Computed properties of Sr2MnCoO6 (P4/mmm)

The starting structure is that of SrFeO3 (Pm-3m), with Fe replaced by equal parts of Mn and Co in one ordered arrangement.

Method
PBE: plane-wave DFT (VASP), gave the structure
PET-OMat-S: machine-learned potential, relaxed for itself

Computing times, on virtual CPUs of a shared server
Method | k-points | One run
PBE (VASP) | 9×9×5 | 3.9 min on 2 CPUs
PET-OMat-S | n/a | under 1 s on 1 CPU
One run is the wall time to compute the 10-atom cell from scratch, at fixed geometry with those k-points, plus any analysis of its bands, orbitals and charges, which differs between methods.

A machine-learned potential finds that this structure, once disturbed, distorts and gains at least 17 meV per atom. PBE often misses the gap of magnetic compounds like this one. The formation energy's elemental references include antiferromagnetic fcc Mn. Bulk Sr2MnCoO6 was computed with parallel spins. At its relaxed geometry under PBE, one antiparallel start ends about 135 meV per magnetic atom higher, and no other order was tried. The k-mesh alone can make changes of about 3% in the density of states, so its trend here is hardly resolved.

Properties
Property | Method and value
Formation energy (eV/atom) | PBE gives −1.976
Spin moment per atom (μB) | PBE gives 0.54
Volume per atom (Å³) | PBE gives 11.32, PET-OMat-S gives 11.63
Bulk modulus (GPa) | PET-OMat-S gives 122

It has no band gap in PBE, and the states at the Fermi level are mainly O p, Co d and Mn d. Local-orbital PBE in the program CP2K has no result, as it didn't converge within the allowed steps.

Stability
At 0 K, PET-OMat-S finds it unstable, with imaginary vibration in a supercell of 40 atoms (down to 611i cm⁻¹).

Structure
data_Sr2MnCoO6
_symmetry_space_group_name_H-M 'P4/mmm'
_symmetry_Int_Tables_number 123
_cell_length_a 3.805
_cell_length_b 3.805
_cell_length_c 7.82
_cell_angle_alpha 90
_cell_angle_beta 90
_cell_angle_gamma 90
loop_
_atom_site_label
_atom_site_fract_x
_atom_site_fract_y
_atom_site_fract_z
O1 0.5 0.5 0.2454
O2 0 0.5 0
O3 0 0.5 0.5
Mn1 0.5 0.5 0
Co1 0.5 0.5 0.5
Sr1 0 0 0.2496